Relaxed structures: C4H10O

Hydrostatic pressure was applied to C4H10O. The atoms and the lattice relaxed at each pressure.

C4H10O (P1), relaxed in rVV10 (our DFT code) (doubtful):
30
Lattice="4.9887 -0.0013 0.0265 1.0466 5.3415 -0.0646 2.2173 1.1823 8.3506" pbc="T T T"
H 4.139 0.186 0.187
O 1.112 5.151 0.173
H 4.364 3.218 0.776
H 1.908 3.468 1.032
C 1.185 4.251 1.303
C 4.834 3.617 1.689
H 4.152 4.388 2.084
H 3.128 1.462 2.243
H 1.593 4.789 2.179
H 5.647 1.709 2.271
C 4.995 2.481 2.707
C 3.66 1.859 3.12
H 3.005 2.604 3.595
H 5.521 2.858 3.601
H 3.806 1.039 3.836
H 1.311 0.724 4.519
H 4.165 4.353 4.709
H 6.614 4.463 4.7
C 7.228 5.233 5.19
C 3.595 4.675 5.595
H 2.919 2.671 6.118
H 4.181 5.475 6.073
H 6.666 5.603 6.06
H 5.391 2.569 6.217
C 3.471 3.506 6.581
C 4.835 3.025 7.055
H 5.427 3.885 7.408
H 2.885 3.836 7.452
O 4.771 2.079 8.148
H 3.847 1.718 8.232

C4H10O (P1), relaxed in vdW-DF3-opt1 (Quantum ESPRESSO):
30
Lattice="4.9307 0.0407 0.0638 1.0789 5.2868 -0.0581 2.2645 1.1831 8.2428" pbc="T T T"
H 4.083 0.233 0.19
O 1.179 5.145 0.192
H 4.334 3.284 0.783
H 1.947 3.411 0.992
C 1.242 4.217 1.285
C 4.829 3.651 1.708
H 4.162 4.431 2.132
H 3.106 1.501 2.201
H 5.624 1.718 2.223
H 1.676 4.721 2.18
C 4.98 2.493 2.688
C 3.644 1.884 3.09
H 2.993 2.639 3.573
H 5.524 2.842 3.593
H 3.778 1.049 3.803
H 1.298 0.739 4.464
H 4.205 4.329 4.647
H 6.587 4.447 4.688
C 7.201 5.226 5.182
C 3.625 4.638 5.541
H 2.98 2.613 6.027
H 4.209 5.444 6.033
H 5.469 2.61 6.139
H 6.633 5.589 6.061
C 3.512 3.463 6.508
C 4.875 3.011 6.991
H 2.902 3.769 7.383
H 5.433 3.889 7.386
O 4.819 2.021 8.029
H 3.866 1.693 8.148

C4H10O (P1), relaxed in r2SCAN+D3(BJ) (our DFT code):
30
Lattice="5.0128 0.0102 0.0393 1.0637 5.3287 -0.0317 2.2522 1.2312 8.3554" pbc="T T T"
H 4.149 0.194 0.202
O 1.113 5.167 0.217
H 4.402 3.248 0.805
H 1.903 3.479 1.035
C 1.19 4.26 1.316
C 4.872 3.642 1.712
H 4.195 4.407 2.107
H 1.601 4.775 2.195
H 3.189 1.492 2.256
H 5.685 1.748 2.285
C 5.036 2.513 2.72
C 3.709 1.894 3.127
H 3.054 2.638 3.586
H 5.558 2.888 3.607
H 3.851 1.086 3.846
H 1.34 0.735 4.529
H 4.194 4.354 4.751
H 6.682 4.492 4.786
C 7.304 5.259 5.253
C 3.638 4.686 5.632
H 4.232 5.478 6.096
H 6.761 5.64 6.12
H 5.418 2.617 6.237
H 2.954 2.705 6.169
C 3.511 3.534 6.62
C 4.867 3.049 7.082
H 5.452 3.901 7.444
H 2.937 3.868 7.488
O 4.8 2.092 8.138
H 3.88 1.763 8.233

C4H10O (P1), relaxed in HSE06+D3(BJ) (our DFT code):
30
Lattice="5.0467 0.0006 0.0117 1.0607 5.4175 0.01 2.2179 1.3234 8.5132" pbc="T T T"
H 4.172 0.175 0.191
O 1.094 5.25 0.287
H 4.435 3.308 0.828
H 1.888 3.576 1.105
C 1.167 4.351 1.377
C 4.89 3.713 1.737
H 4.203 4.476 2.116
H 3.207 1.567 2.285
H 5.703 1.831 2.34
H 1.568 4.866 2.259
C 5.045 2.598 2.756
C 3.723 1.975 3.156
H 3.063 2.714 3.614
H 5.555 2.984 3.645
H 3.866 1.168 3.876
H 1.355 0.756 4.628
H 4.19 4.46 4.911
H 6.719 4.595 4.884
C 2.289 5.358 5.35
C 3.626 4.794 5.787
H 6.78 5.743 6.219
H 2.922 2.825 6.321
H 4.217 5.586 6.252
H 5.38 2.71 6.377
C 3.491 3.645 6.771
C 4.837 3.138 7.228
H 2.923 3.985 7.641
H 5.434 3.98 7.593
O 4.766 2.179 8.267
H 3.85 1.858 8.374

C4H10O (P1), relaxed in LDA (CP2K):
30
Lattice="4.8003 0.0283 0.0406 1.0387 5.1844 -0.0914 2.1661 1.1079 7.9857" pbc="T T T"
H 3.962 0.231 0.143
O 1.162 5.093 0.183
H 4.193 3.23 0.709
H 1.92 3.336 0.918
C 1.231 4.14 1.233
C 4.697 3.576 1.63
H 2.968 1.446 2.084
H 5.471 1.644 2.124
H 4.04 4.353 2.055
H 1.683 4.607 2.129
C 4.832 2.414 2.589
C 3.502 1.816 2.974
H 2.85 2.562 3.456
H 5.376 2.742 3.493
H 3.616 0.977 3.677
H 1.211 0.721 4.3
H 4.059 4.205 4.429
H 6.316 4.339 4.486
C 6.951 5.102 4.965
C 3.493 4.513 5.324
H 2.837 2.508 5.809
H 4.094 5.304 5.803
H 6.399 5.476 5.843
H 5.327 2.52 5.877
C 3.383 3.345 6.28
C 4.734 2.879 6.739
H 2.785 3.645 7.157
H 5.292 3.737 7.159
O 4.676 1.851 7.717
H 3.707 1.564 7.891

C4H10O (P1), at 1.5 GPa, relaxed in rVV10 (our DFT code) (doubtful):
30
Lattice="4.8679 0.0064 0.0357 1.0296 5.1704 -0.1275 2.1821 1.0429 8.0949" pbc="T T T"
O 1.177 4.983 0.115
H 4.1 0.2 0.177
H 4.261 3.1 0.709
H 1.924 3.273 0.969
C 1.222 4.075 1.237
C 4.735 3.486 1.624
H 4.068 4.268 2.018
H 2.999 1.355 2.147
H 1.638 4.598 2.115
H 5.514 1.566 2.195
C 4.871 2.343 2.632
C 3.525 1.744 3.029
H 2.876 2.498 3.494
H 5.397 2.706 3.53
H 3.655 0.926 3.747
H 1.209 0.695 4.367
H 4.062 4.175 4.457
H 6.393 4.265 4.493
C 7.005 5.037 4.98
C 3.499 4.481 5.351
H 4.081 5.282 5.829
H 2.883 2.455 5.858
H 6.451 5.394 5.859
H 5.359 2.444 5.956
C 3.408 3.305 6.325
C 4.787 2.876 6.794
H 5.345 3.759 7.146
H 2.813 3.609 7.196
O 4.756 1.922 7.877
H 3.833 1.556 7.987

C4H10O (P1), at 1.5 GPa, relaxed in vdW-DF3-opt1 (Quantum ESPRESSO):
30
Lattice="4.8149 0.0376 0.0629 1.0508 5.1179 -0.1107 2.2109 1.06 8.0176" pbc="T T T"
O 1.229 4.957 0.126
H 4.053 0.244 0.173
H 4.232 3.131 0.711
H 1.954 3.22 0.956
C 1.262 4.042 1.228
C 4.719 3.505 1.635
H 4.058 4.297 2.041
H 2.973 1.381 2.126
H 1.692 4.545 2.124
H 5.487 1.574 2.181
C 4.844 2.358 2.629
C 3.501 1.769 3.018
H 2.851 2.537 3.479
H 5.381 2.71 3.535
H 3.618 0.946 3.745
H 6.012 0.751 4.378
H 4.08 4.147 4.412
H 6.351 4.249 4.493
C 6.97 5.028 4.978
C 3.515 4.452 5.315
H 2.918 2.415 5.812
H 4.103 5.26 5.796
H 5.403 2.473 5.91
H 6.416 5.384 5.868
C 3.431 3.28 6.283
C 4.807 2.874 6.759
H 5.343 3.775 7.127
H 2.821 3.577 7.159
O 4.783 1.908 7.817
H 3.837 1.547 7.94

C4H10O (P1), at 1.5 GPa, relaxed in r2SCAN+D3(BJ) (our DFT code):
30
Lattice="4.8691 0.0189 0.0499 1.0426 5.1481 -0.1014 2.2091 1.0786 8.0614" pbc="T T T"
O 1.182 4.976 0.142
H 4.101 0.209 0.188
H 4.273 3.121 0.728
H 1.918 3.27 0.972
C 1.226 4.071 1.241
C 4.748 3.501 1.636
H 4.088 4.278 2.032
H 1.644 4.576 2.121
H 3.032 1.381 2.152
H 5.524 1.596 2.198
C 4.886 2.366 2.635
C 3.55 1.769 3.029
H 2.905 2.523 3.482
H 5.41 2.724 3.526
H 3.673 0.96 3.747
H 1.233 0.706 4.351
H 4.085 4.171 4.464
H 6.432 4.281 4.528
C 7.046 5.047 5.003
C 3.531 4.481 5.352
H 4.115 5.273 5.824
H 2.917 2.468 5.859
H 6.505 5.405 5.879
H 5.38 2.483 5.953
C 3.434 3.315 6.322
C 4.804 2.892 6.79
H 5.345 3.773 7.149
H 2.841 3.617 7.187
O 4.773 1.937 7.847
H 3.857 1.589 7.959

C4H10O (P1), at 3 GPa, relaxed in rVV10 (our DFT code) (doubtful):
30
Lattice="4.8058 -0.0737 -0.0619 0.929 4.9941 -0.1759 1.9702 0.9281 7.9414" pbc="T T T"
H 4.137 0.115 0.08
O 1.176 4.811 0.104
H 4.129 2.901 0.576
H 1.838 3.038 0.9
C 1.19 3.873 1.198
C 4.613 3.281 1.486
H 3.988 4.104 1.856
H 2.788 1.221 2.015
H 5.294 1.347 2.117
H 1.652 4.347 2.081
C 4.674 2.159 2.519
C 3.3 1.624 2.897
H 2.666 2.417 3.311
H 5.19 2.519 3.422
H 3.381 0.833 3.649
H 5.845 0.642 4.269
H 3.766 3.991 4.268
H 6.041 4.039 4.28
C 6.678 4.783 4.774
C 3.235 4.28 5.185
H 2.667 2.229 5.646
H 5.15 2.33 5.702
H 3.844 5.06 5.663
H 6.158 5.12 5.679
C 3.169 3.08 6.13
C 4.569 2.69 6.564
H 5.083 3.587 6.945
H 2.575 3.345 7.014
O 4.607 1.682 7.592
H 3.679 1.367 7.802

C4H10O (P1), at 3 GPa, relaxed in vdW-DF3-opt1 (Quantum ESPRESSO):
30
Lattice="4.7477 -0.0405 -0.0251 0.9509 4.9796 -0.1575 2.0127 0.9518 7.8413" pbc="T T T"
H 4.057 0.165 0.08
O 1.199 4.818 0.096
H 4.083 2.972 0.591
H 1.861 3.033 0.88
C 1.216 3.882 1.179
C 4.587 3.331 1.51
H 3.965 4.156 1.908
H 2.773 1.26 2.004
H 5.278 1.382 2.081
H 1.689 4.35 2.072
C 4.659 2.192 2.512
C 3.294 1.657 2.895
H 2.659 2.454 3.321
H 5.194 2.534 3.422
H 3.379 0.853 3.645
H 5.807 0.679 4.217
H 3.814 3.981 4.217
H 6.023 4.051 4.264
C 6.664 4.806 4.754
C 3.273 4.278 5.135
H 2.691 2.23 5.6
H 5.18 2.343 5.649
H 3.884 5.066 5.616
H 6.137 5.151 5.663
C 3.2 3.089 6.082
C 4.592 2.702 6.52
H 5.107 3.61 6.898
H 2.599 3.362 6.97
O 4.621 1.704 7.543
H 3.669 1.373 7.738

C4H10O (P1), at 3 GPa, relaxed in r2SCAN+D3(BJ) (our DFT code):
30
Lattice="4.7882 -0.0651 -0.044 0.9338 4.977 -0.1572 1.9941 0.9507 7.8987" pbc="T T T"
H 4.107 0.123 0.095
O 1.16 4.804 0.114
H 4.116 2.907 0.595
H 1.826 3.047 0.899
C 1.18 3.876 1.192
C 4.598 3.288 1.497
H 3.972 4.101 1.867
H 2.808 1.229 2.03
H 5.295 1.375 2.118
H 1.635 4.343 2.073
C 4.675 2.175 2.522
C 3.315 1.635 2.904
H 2.681 2.421 3.311
H 5.19 2.536 3.415
H 3.402 0.853 3.653
H 5.868 0.65 4.25
H 3.788 3.97 4.263
H 6.06 4.051 4.304
C 6.703 4.789 4.78
C 3.264 4.271 5.171
H 2.677 2.243 5.644
H 3.878 5.041 5.64
H 5.147 2.34 5.695
H 6.196 5.139 5.677
C 3.183 3.088 6.118
C 4.571 2.696 6.553
H 5.079 3.588 6.928
H 2.594 3.363 6.993
O 4.599 1.701 7.568
H 3.68 1.392 7.765

C4H10O (P1), at 3 GPa, relaxed in HSE06+D3(BJ) (our DFT code):
30
Lattice="4.8044 -0.0678 -0.0597 0.9351 4.9972 -0.1474 1.9751 0.9756 7.9422" pbc="T T T"
H 4.103 0.107 0.088
O 1.144 4.848 0.166
H 4.129 2.932 0.607
H 1.813 3.082 0.913
C 1.168 3.908 1.218
C 4.609 3.311 1.509
H 3.982 4.122 1.88
H 2.823 1.257 2.02
H 5.307 1.402 2.132
H 1.628 4.36 2.103
C 4.683 2.2 2.53
C 3.325 1.656 2.899
H 2.689 2.436 3.313
H 5.188 2.561 3.428
H 3.408 0.866 3.64
H 5.89 0.659 4.265
H 3.794 4.01 4.309
H 6.089 4.077 4.308
C 6.722 4.814 4.797
C 3.262 4.303 5.215
H 2.665 2.281 5.665
H 5.132 2.367 5.721
H 3.87 5.072 5.692
H 6.201 5.156 5.688
C 3.176 3.116 6.148
C 4.554 2.703 6.584
H 2.586 3.385 7.024
H 5.067 3.581 6.982
O 4.568 1.684 7.56
H 3.651 1.411 7.788

C4H10O (P1), at 6 GPa, relaxed in rVV10 (our DFT code):
30
Lattice="4.6828 0.0048 0.0214 0.9898 4.8816 -0.1875 2.0774 0.8848 7.7757" pbc="T T T"
H 4.11 0.197 0.118
O 1.324 4.679 0.068
H 4.093 2.916 0.591
H 1.92 2.906 0.905
C 1.286 3.758 1.171
C 4.572 3.275 1.51
H 3.956 4.1 1.884
H 2.732 1.219 2.019
H 5.227 1.332 2.108
H 1.732 4.23 2.06
C 4.616 2.14 2.523
C 3.244 1.614 2.9
H 2.617 2.407 3.316
H 5.138 2.48 3.427
H 3.327 0.823 3.646
H 5.708 0.686 4.205
H 3.846 3.914 4.154
H 5.999 3.963 4.226
C 6.612 4.728 4.711
C 3.299 4.191 5.059
H 2.82 2.123 5.533
H 3.874 4.991 5.538
H 5.289 2.346 5.632
H 6.077 5.069 5.603
C 3.27 3.002 6.013
C 4.676 2.695 6.473
H 5.134 3.622 6.844
H 2.652 3.245 6.883
O 4.738 1.716 7.523
H 3.822 1.337 7.699

C4H10O (P1), at 6 GPa, relaxed in vdW-DF3-opt1 (Quantum ESPRESSO):
30
Lattice="4.6318 -0.0224 -0.0017 0.9516 4.8359 -0.1841 2.0118 0.875 7.6734" pbc="T T T"
H 4.036 0.193 0.073
O 1.287 4.654 0.054
H 4.004 2.886 0.552
H 1.885 2.861 0.863
C 1.262 3.729 1.142
C 4.502 3.237 1.474
H 3.895 4.074 1.861
H 2.655 1.191 1.972
H 1.731 4.191 2.038
H 5.151 1.286 2.051
C 4.543 2.103 2.475
C 3.176 1.591 2.858
H 2.549 2.397 3.27
H 5.077 2.438 3.385
H 3.255 0.799 3.616
H 5.635 0.681 4.121
H 3.761 3.843 4.069
H 5.861 3.91 4.136
C 6.495 4.665 4.629
C 3.219 4.132 4.985
H 2.71 2.068 5.456
H 5.19 2.299 5.522
H 3.82 4.926 5.464
H 5.967 5.005 5.535
C 3.177 2.95 5.935
C 4.579 2.637 6.381
H 5.04 3.575 6.749
H 2.563 3.203 6.816
O 4.648 1.656 7.414
H 3.704 1.281 7.604

C4H10O (P1), at 6 GPa, relaxed in r2SCAN+D3(BJ) (our DFT code):
30
Lattice="4.6574 -0.0015 0.0224 0.9778 4.8646 -0.1696 2.0669 0.9046 7.7059" pbc="T T T"
H 4.082 0.195 0.115
O 1.3 4.67 0.075
H 4.046 2.934 0.599
H 1.887 2.906 0.894
C 1.266 3.758 1.161
C 4.536 3.279 1.509
H 3.932 4.096 1.899
H 2.719 1.225 2.016
H 1.715 4.219 2.046
H 5.194 1.343 2.071
C 4.593 2.141 2.501
C 3.235 1.617 2.887
H 2.614 2.404 3.305
H 5.125 2.469 3.394
H 3.325 0.831 3.628
H 3.819 3.88 4.122
H 5.702 0.679 4.151
H 5.961 3.965 4.216
C 6.588 4.72 4.682
C 3.284 4.174 5.022
H 2.776 2.131 5.515
H 3.873 4.961 5.487
H 5.234 2.342 5.58
H 6.071 5.077 5.569
C 3.239 3.003 5.979
C 4.638 2.688 6.425
H 2.637 3.261 6.847
H 5.098 3.61 6.783
O 4.702 1.722 7.461
H 3.795 1.35 7.633

C4H10O (P1), at 6 GPa, relaxed in HSE06+D3(BJ) (our DFT code):
30
Lattice="4.664 -0.0025 0.0195 0.9782 4.8838 -0.1652 2.0648 0.9161 7.7168" pbc="T T T"
H 4.063 0.187 0.124
O 1.275 4.7 0.1
H 4.049 2.946 0.613
H 1.881 2.937 0.892
C 1.256 3.784 1.168
C 4.542 3.291 1.521
H 3.937 4.105 1.913
H 2.737 1.242 2.011
H 5.208 1.36 2.079
H 1.708 4.237 2.053
C 4.604 2.156 2.508
C 3.25 1.628 2.886
H 2.628 2.41 3.31
H 5.131 2.483 3.404
H 3.337 0.835 3.62
H 3.831 3.906 4.137
H 5.72 0.679 4.153
H 5.983 3.983 4.22
C 6.607 4.739 4.688
C 3.293 4.198 5.035
H 2.769 2.165 5.518
H 3.879 4.986 5.502
H 5.222 2.344 5.585
H 6.085 5.095 5.571
C 3.242 3.029 5.985
C 4.63 2.69 6.433
H 5.105 3.603 6.795
H 2.641 3.29 6.853
O 4.676 1.722 7.452
H 3.772 1.365 7.63

C4H10O (P1), at 6 GPa, relaxed in LDA (CP2K):
30
Lattice="4.563 -0.0086 0.0121 0.9509 4.784 -0.1834 2.0074 0.8631 7.5631" pbc="T T T"
H 3.951 0.22 0.071
O 1.283 4.627 0.052
H 3.949 2.887 0.55
H 1.89 2.836 0.834
C 1.27 3.698 1.119
C 4.456 3.222 1.468
H 2.612 1.2 1.939
H 3.854 4.055 1.856
H 5.094 1.277 2.025
H 1.744 4.144 2.012
C 4.491 2.089 2.451
C 3.133 1.583 2.825
H 2.509 2.381 3.244
H 5.029 2.408 3.358
H 3.2 0.785 3.571
H 5.543 0.672 4.046
H 3.745 3.799 3.999
H 5.778 3.863 4.092
C 6.416 4.619 4.566
C 3.201 4.086 4.908
H 2.695 2.042 5.395
H 3.797 4.882 5.377
H 5.165 2.269 5.45
H 5.888 4.971 5.462
C 3.167 2.922 5.858
C 4.554 2.602 6.303
H 2.558 3.178 6.735
H 5.022 3.532 6.67
O 4.603 1.624 7.321
H 3.646 1.251 7.51
